Relaxed structures: Ba7Ga4As9

In Ba7Ga4As9, one As atom in 18 (site 5 of 5) was replaced by Si or Ge. All runs used one cell of 40 atoms, in which the atoms and the lattice relaxed.

Si substituting for As (site 5 of 5) in Ba7Ga4As9 (Pmmn), 1 in 18, relaxed in PBEsol:
{"group": "Pmm2", "cell": {"a": 10.156, "b": 16.942, "c": 6.67}, "sites": [["As", "1a", 0, 0, 0.0468], ["As", "1b", 0, 0.5, 0.297], ["As", "1b", 0, 0.5, 0.8363], ["As", "1c", 0.5, 0, 0.1618], ["As", "1c", 0.5, 0, 0.7021], ["As", "2g", 0, 0.2392, 0.0166], ["As", "2h", 0.5, 0.2587, 0.9792], ["As", "4i", 0.2096, 0.1303, 0.4438], ["As", "4i", 0.2906, 0.3691, 0.556], ["Ba", "1a", 0, 0, 0.5895], ["Ba", "1d", 0.5, 0.5, 0.4142], ["Ba", "2g", 0, 0.2859, 0.5437], ["Ba", "2h", 0.5, 0.2172, 0.4566], ["Ba", "4i", 0.2263, 0.3751, 0.0525], ["Ba", "4i", 0.2753, 0.1248, 0.947], ["Ga", "2e", 0.3205, 0, 0.4317], ["Ga", "2f", 0.18, 0.5, 0.5674], ["Ga", "2g", 0, 0.1255, 0.2353], ["Ga", "2h", 0.5, 0.3766, 0.7708], ["Si", "1d", 0.5, 0.5, 0.9527]]}

Ge substituting for As (site 5 of 5) in Ba7Ga4As9 (Pmmn), 1 in 18, relaxed in PBEsol:
{"group": "Pmm2", "cell": {"a": 10.155, "b": 16.974, "c": 6.672}, "sites": [["As", "1a", 0, 0, 0.0465], ["As", "1b", 0, 0.5, 0.297], ["As", "1b", 0, 0.5, 0.8368], ["As", "1c", 0.5, 0, 0.1615], ["As", "1c", 0.5, 0, 0.7017], ["As", "2g", 0, 0.2389, 0.0166], ["As", "2h", 0.5, 0.2578, 0.9787], ["As", "4i", 0.2096, 0.1301, 0.4434], ["As", "4i", 0.2902, 0.3689, 0.556], ["Ba", "1a", 0, 0, 0.5891], ["Ba", "1d", 0.5, 0.5, 0.419], ["Ba", "2g", 0, 0.2853, 0.5437], ["Ba", "2h", 0.5, 0.2166, 0.4553], ["Ba", "4i", 0.226, 0.3747, 0.0525], ["Ba", "4i", 0.2752, 0.1245, 0.9465], ["Ga", "2e", 0.3206, 0, 0.4313], ["Ga", "2f", 0.1798, 0.5, 0.5675], ["Ga", "2g", 0, 0.1253, 0.235], ["Ga", "2h", 0.5, 0.3749, 0.77], ["Ge", "1d", 0.5, 0.5, 0.9587]]}
